Computed properties of SrEu2Ag6Si6 (Fmmm)

This crystal was modelled from EuAg2Si2 (I4/mmm) by replacing 33.3% of the Eu by Sr in an ordered pattern.

How was it computed?
VASP relaxed the cell in PBEsol, with PBE PAW potentials (Si, Sr_sv, Ag, Eu), a 500 eV cutoff, Gaussian smearing of 0.1 eV. That geometry also served for TASK (VASP). A copy was also relaxed with the machine-learned potential MACE-MPA-0.

Computing times, on virtual CPUs of a shared Intel Xeon server
Method | k-points | One run
PBEsol (VASP) | 6×6×6 | 11 min on 16 CPUs
TASK (VASP) | 6×6×6 | 61 min on 16 CPUs
MACE-MPA-0 | n/a | under 1 s on 1 CPU
One run is the wall time to compute the 15-atom cell from scratch, at fixed geometry with those k-points, plus any analysis of its bands, orbitals and charges, which differs between methods.

PBEsol: Without U the 4f levels lie too near the Fermi level. TASK: Without U the 4f levels lie too near the Fermi level. TASK is a meta-GGA for band gaps, whose exchange depends strongly on the kinetic energy density, with LDA correlation. The density of states is a broadened average over interpolated bands, and can be 20% or more from the value at the Fermi level itself. The spins were started parallel, and another order may lie lower.

Where are the atoms?
data_SrEu2Ag6Si6
_symmetry_space_group_name_H-M 'Fmmm'
_symmetry_Int_Tables_number 69
_cell_length_a 6.026
_cell_length_b 10.458
_cell_length_c 18.025
_cell_angle_alpha 90
_cell_angle_beta 90
_cell_angle_gamma 90
loop_
_atom_site_label
_atom_site_fract_x
_atom_site_fract_y
_atom_site_fract_z
Si1 0 0.1104 0.1686
Si2 0 0.3886 0
Ag1 0.25 0.25 0.0842
Ag2 0.25 0.25 0.25
Sr1 0 0 0
Eu1 0 0 0.3339

What does the calculation predict?
Property | PBEsol | MACE-MPA-0 | TASK
Formation energy (eV/atom) | −0.418 | −0.338 | n/a
Spin moment per atom (μB) | 0.90 | n/a | 0.91
Volume per atom (Å³) | 18.93 | 20.18 | n/a
Bulk modulus (GPa) | n/a | 72 | n/a
Density of states within 0.4 eV of E_F (states/eV per atom) | 1.13 | n/a | 0.96

It has no band gap in PBEsol, and the states at the Fermi level are mainly Eu f.

What is known of its stability?
At 0 K, MACE-MPA-0 finds no imaginary vibration in a supercell of 60 atoms.